Crystal record: Y2PtAu (Fm-3m)

Y2PtAu was modelled from Y2PtAg (Fm-3m) by replacing Ag by Au.

We optimised the atoms and lattice with plane-wave r2SCAN in VASP, keeping the symmetry. For comparison we relaxed it with PBEsol (VASP).

Computing times, on virtual CPUs of a shared Intel Xeon server
Method | k-points | One run
r2SCAN (VASP) | 9×9×9 | 3 min on 1 CPU
PBEsol (VASP) | 9×9×9 | 33 s on 1 CPU
LAK (VASP) | 9×9×9 | 3.8 min on 1 CPU
mBEEF (VASP) | 9×9×9 | 2.5 min on 2 CPUs
HSE06 (VASP) | 8×8×8 | 6.8 min on 16 CPUs
RPA@r2SCAN (VASP) | n/a | 66 min on 16 CPUs
One run is the wall time to compute the 4-atom cell from scratch, at fixed geometry with those k-points, plus any analysis of its bands, orbitals and charges, which differs between methods. HSE06 (VASP) takes its exact exchange from every second k-point along each axis. The RPA's time for a cell covers about twenty starts of its program, on the primitive cell and several k-meshes, which count as one run.

The thermal expansion is from quasi-harmonic theory to first order, for the perfect crystal. Against 74 measured crystals, r2SCAN's mean coefficient was typically 10% off, and one time in ten 30% or more. PBEsol's was no worse, at 9% and 21%. The phonons were computed in supercells, with k-meshes of their own and a smearing of 0.3 eV. The learned potential's expansion is only a rough guide: typically 10% off PBEsol's, and at times a third or more. A metal's electrons add a small part, which the learned potential leaves out. The heat capacity is that of harmonic phonons and any free electrons at the static lattice, with the work of expansion. Against 65 measured crystals, the heat capacity in r2SCAN or PBEsol was typically 1.5% off, and one time in ten 5% or more.

Property | r2SCAN | PBEsol
Formation energy (eV/atom) | −1.123 | −1.014
Volume per atom (Å³) | 22.04 | 21.38
Mean linear thermal expansion coefficient at 300 K (10⁻⁶/K) | 13.9 | 13.9
Heat capacity at constant pressure at 300 K (J/(K·mol of atoms)) | 25.6 | 25.6

It has no band gap in r2SCAN. It has none in HSE06 either.

At 0 K, r2SCAN finds no imaginary vibration at the zone centre. The RPA's numerical error is about 5 meV per atom in a crystal with a clear gap and 15 in one without, or at times three times that, so it doesn't resolve smaller differences. In RPA@r2SCAN (VASP), at the r2SCAN geometry, this crystal's formation energy from the elements is −1.047 eV/atom.

The crystal is cubic (Fm-3m). Its primitive cell in fractional coordinates:
a, b, c = 4.996, 4.996, 4.996 Å; α, β, γ = 60°, 60°, 60°
Y 0.25 0.25 0.25
Y 0.75 0.75 0.75
Au 0.5 0.5 0.5
Pt 0 0 0